Relaxed structures: NiSi2

Hydrostatic pressure was applied to NiSi2. The atoms and the lattice relaxed at each pressure.

NiSi2 (Fm-3m), at 16 GPa, relaxed in PBE (Quantum ESPRESSO):
{"group": "Fm-3m", "cell": {"a": 5.284}, "sites": [["Ni", "4a", 0, 0, 0], ["Si", "8c", 0.25, 0.25, 0.25]]}
